Magnetic moments of Ni2CrVO6 (P21/m)

The starting structure is that of MnVO3 (P21/m), with Mn replaced by Ni, and the V on one of its sites replaced by Cr.

VASP relaxed the atoms and the lattice in PBE+U, with PBE PAW potentials (O, V_pv, Cr_pv, Ni_pv), a 520 eV cutoff, Gaussian smearing of 0.05 eV, U = 3.25 eV on V d, U = 3.7 eV on Cr d, U = 6.2 eV on Ni d and 5×3×4 k-points along the computed cell's own vectors. r2SCAN was run once at that geometry, with no U, from the same starting spins. Its potential for Cr has the 3p shell in the core. The spins are collinear and spin–orbit coupling is left out, so no moment has an orbital part. An atom's moment is the part within a sphere round it, so the atoms' moments needn't add up to the cell's. In a test, such moments on V to Ni lay typically 0.2 to 0.4 μB from measured ordered moments. In a test, a search of spin orders like the one below ended with antiparallel spins for three in four known antiferromagnets, and with parallel ones for seven in eight ferromagnets.

Computing times, on virtual CPUs of a shared server
Method | k-points | Work | Runs | Total CPU time
PBE+U (VASP) | 5×3×4 | 1 cell of 20 atoms, relaxed | 14 | 9.3 h
r2SCAN (VASP) | 5×3×4 | 1 cell of 20 atoms, fixed geometry | 1 | 40 min
A total includes any relaxation, mostly from another method's geometry, and further runs for band edges, spin states, other properties or references, whose cells and meshes can differ.

A machine-learned potential finds that the relaxed structure, once disturbed, distorts and gains about 51 meV per atom or more. The PBE+U formation energy is against the pure elements, each relaxed by the same method but with no U on V, Cr or Ni. It includes the fitted corrections of Wang et al. (2021) that the Materials Project uses: −0.687 eV for each O, −1.700 eV for each V, −1.999 eV for each Cr and −2.541 eV for each Ni. In a test on known compounds, such values lay typically 0.05 eV per atom from measured enthalpies, and over 0.18 in one case of ten. It doesn't show whether the crystal is stable against other compounds.

The crystal is monoclinic, P21/m (No. 11), with a = 5.061 Å, b = 7.404 Å, c = 5.238 Å, β = 90.7°. These and the sites are of the conventional cell, and the computed one has 20 atoms.

Element | Site | Position | Spin moment in PBE+U (μB) | Spin moment in r2SCAN (μB)
O | 2e | 0.1286, 1/4, 0.0553 | 0.04 | 0.09
O | 2e | 0.3742, 1/4, 0.5697 | 0.06 | 0.10
O | 4f | 0.6904, 0.0665, 0.1762 | 0.07 | 0.12
O | 4f | 0.1662, 0.5649, 0.3063 | 0.07 | 0.12
V | 2a | 0, 0, 0 | −0.05 | −0.23
Cr | 2d | 1/2, 0, 1/2 | −2.89 | −2.77
Ni | 2e | 0.4907, 3/4, 0.0514 | 1.78 | 1.65
Ni | 2e | 0.0007, 3/4, 0.5369 | 1.78 | 1.64

Property | Method and value
Net spin moment of the 20-atom cell | PBE+U gives 2.00 μB, r2SCAN gives 2.00 μB
Formation energy | PBE+U gives −1.783 eV/atom
Volume | PBE+U gives 9.81 Å³ per atom

In PBE+U the state given has antiparallel spins that don't cancel, and a gap at the computed k-points. Its spins started with sizes of 4 μB on Cr and 1 μB on Ni. The crystal was first relaxed from a start with parallel spins, and two other patterns of signs were then tried at that geometry. The lower lay 17 meV per atom of Cr or Ni below the first state, so it was relaxed in its turn and is the one given. The first had parallel spins, with a net moment of 14.00 μB for this cell. An order that wasn't tried may lie lower. The relaxation kept the symmetry of the atoms and their starting spins. Any distortions of under 0.02 Å were then averaged out.